Relaxed structures: Ba2SrFeO6

In Ba2SrFeO6, one O atom in 24 (site 1 of 2) was replaced by N, S or Cl. All runs used one cell of 40 atoms, in which the atoms and the lattice relaxed.

Ba2SrFeO6 (I4/m), spin-polarized, relaxed in HSE06:
{"group": "I4/m", "cell": {"a": 5.888, "c": 8.572}, "sites": [["Ba", "4d", 0, 0.5, 0.25], ["Fe", "2b", 0, 0, 0.5], ["O", "4e", 0, 0, 0.2802], ["O", "8h", 0.1751, 0.2534, 0.5], ["Sr", "2a", 0, 0, 0]]}

N substituting for O (site 1 of 2) in Ba2SrFeO6 (I4/m), 1 in 24, spin-polarized, relaxed in PBEsol:
{"group": "I4", "cell": {"a": 8.338, "c": 16.809}, "sites": [["Ba", "8c", 0.2431, 0.245, 0.6233], ["Ba", "8c", 0.2498, 0.25, 0.3766], ["Fe", "2a", 0, 0, 0.256], ["Fe", "2a", 0, 0, 0.7504], ["Fe", "4b", 0, 0.5, 0.0004], ["N", "2a", 0, 0, 0.146], ["O", "2a", 0, 0, 0.3636], ["O", "2a", 0, 0, 0.6401], ["O", "2a", 0, 0, 0.8591], ["O", "4b", 0, 0.5, 0.1097], ["O", "4b", 0, 0.5, 0.3902], ["O", "8c", 0.0176, 0.7192, 0.5008], ["O", "8c", 0.0181, 0.7198, 0.9998], ["O", "8c", 0.0209, 0.2185, 0.7497], ["O", "8c", 0.023, 0.217, 0.2466], ["Sr", "2a", 0, 0, 0.5004], ["Sr", "2a", 0, 0, 0.9972], ["Sr", "4b", 0, 0.5, 0.2497]]}

S substituting for O (site 1 of 2) in Ba2SrFeO6 (I4/m), 1 in 24, spin-polarized, relaxed in PBEsol:
{"group": "I4", "cell": {"a": 8.352, "c": 17.156}, "sites": [["Ba", "8c", 0.2364, 0.2399, 0.6188], ["Ba", "8c", 0.2434, 0.7474, 0.3751], ["Fe", "2a", 0, 0, 0.2684], ["Fe", "2a", 0, 0, 0.7469], ["Fe", "4b", 0, 0.5, 0.4998], ["O", "2a", 0, 0, 0.3712], ["O", "2a", 0, 0, 0.6379], ["O", "2a", 0, 0, 0.8529], ["O", "4b", 0, 0.5, 0.1081], ["O", "4b", 0, 0.5, 0.3912], ["O", "8c", 0.0182, 0.7194, 0.5008], ["O", "8c", 0.0184, 0.218, 0.2625], ["O", "8c", 0.0193, 0.7187, 0.9973], ["O", "8c", 0.0247, 0.2179, 0.7454], ["S", "2a", 0, 0, 0.1405], ["Sr", "2a", 0, 0, 0.5024], ["Sr", "2a", 0, 0, 0.9849], ["Sr", "4b", 0, 0.5, 0.2486]]}

S substituting for O (site 1 of 2) in Ba2SrFeO6 (I4/m), 1 in 24, spin-polarized, relaxed in r2SCAN (doubtful):
{"group": "I4", "cell": {"a": 8.431, "c": 17.275}, "sites": [["Ba", "8c", 0.237, 0.2374, 0.6188], ["Ba", "8c", 0.2454, 0.7514, 0.3755], ["Fe", "2a", 0, 0, 0.2679], ["Fe", "2a", 0, 0, 0.7469], ["Fe", "4b", 0, 0.5, 0.0001], ["O", "2a", 0, 0, 0.3703], ["O", "2a", 0, 0, 0.638], ["O", "2a", 0, 0, 0.8524], ["O", "4b", 0, 0.5, 0.1075], ["O", "4b", 0, 0.5, 0.392], ["O", "8c", 0.0043, 0.7192, 0.5008], ["O", "8c", 0.0046, 0.7179, 0.9967], ["O", "8c", 0.005, 0.2179, 0.263], ["O", "8c", 0.007, 0.2174, 0.7455], ["S", "2a", 0, 0, 0.1401], ["Sr", "2a", 0, 0, 0.5021], ["Sr", "2a", 0, 0, 0.9842], ["Sr", "4b", 0, 0.5, 0.2486]]}

S substituting for O (site 1 of 2) in Ba2SrFeO6 (I4/m), 1 in 24, spin-polarized, relaxed in HSE06:
{"group": "I4", "cell": {"a": 8.427, "c": 17.309}, "sites": [["Ba", "8c", 0.2327, 0.2374, 0.6163], ["Ba", "8c", 0.238, 0.7514, 0.3758], ["Fe", "2a", 0, 0, 0.2695], ["Fe", "2a", 0, 0, 0.7478], ["Fe", "4b", 0, 0.5, 0.0034], ["O", "2a", 0, 0, 0.3714], ["O", "2a", 0, 0, 0.6383], ["O", "2a", 0, 0, 0.852], ["O", "4b", 0, 0.5, 0.1076], ["O", "4b", 0, 0.5, 0.395], ["O", "8c", 0.0118, 0.2187, 0.2654], ["O", "8c", 0.014, 0.7191, 0.5036], ["O", "8c", 0.0147, 0.7155, 0.9907], ["O", "8c", 0.0191, 0.2156, 0.7459], ["S", "2a", 0, 0, 0.1412], ["Sr", "2a", 0, 0, 0.5025], ["Sr", "2a", 0, 0, 0.9826], ["Sr", "4b", 0, 0.5, 0.2459]]}

Cl substituting for O (site 1 of 2) in Ba2SrFeO6 (I4/m), 1 in 24, spin-polarized, relaxed in PBEsol:
{"group": "I4", "cell": {"a": 8.335, "c": 17.222}, "sites": [["Ba", "8c", 0.2375, 0.2385, 0.6191], ["Ba", "8c", 0.2426, 0.7488, 0.376], ["Cl", "2a", 0, 0, 0.1357], ["Fe", "2a", 0, 0, 0.2711], ["Fe", "2a", 0, 0, 0.7456], ["Fe", "4b", 0, 0.5, 0.4997], ["O", "2a", 0, 0, 0.3715], ["O", "2a", 0, 0, 0.637], ["O", "2a", 0, 0, 0.8514], ["O", "4b", 0, 0.5, 0.1086], ["O", "4b", 0, 0.5, 0.3912], ["O", "8c", 0.0169, 0.7198, 0.5015], ["O", "8c", 0.0178, 0.7188, 0.9973], ["O", "8c", 0.0216, 0.2162, 0.2631], ["O", "8c", 0.0262, 0.2182, 0.7444], ["Sr", "2a", 0, 0, 0.5023], ["Sr", "2a", 0, 0, 0.9825], ["Sr", "4b", 0, 0.5, 0.2492]]}

Cl substituting for O (site 1 of 2) in Ba2SrFeO6 (I4/m), 1 in 24, spin-polarized, relaxed in r2SCAN (doubtful):
{"group": "I4", "cell": {"a": 8.41, "c": 17.349}, "sites": [["Ba", "8c", 0.2363, 0.763, 0.6191], ["Ba", "8c", 0.2447, 0.7514, 0.3767], ["Cl", "2a", 0, 0, 0.1347], ["Fe", "2a", 0, 0, 0.2716], ["Fe", "2a", 0, 0, 0.746], ["Fe", "4b", 0, 0.5, 0.0004], ["O", "2a", 0, 0, 0.3709], ["O", "2a", 0, 0, 0.6374], ["O", "2a", 0, 0, 0.8512], ["O", "4b", 0, 0.5, 0.108], ["O", "4b", 0, 0.5, 0.3919], ["O", "8c", 0.0047, 0.7198, 0.5013], ["O", "8c", 0.0048, 0.7178, 0.9962], ["O", "8c", 0.0077, 0.2153, 0.2634], ["O", "8c", 0.0093, 0.2181, 0.7448], ["Sr", "2a", 0, 0, 0.5022], ["Sr", "2a", 0, 0, 0.9818], ["Sr", "4b", 0, 0.5, 0.249]]}
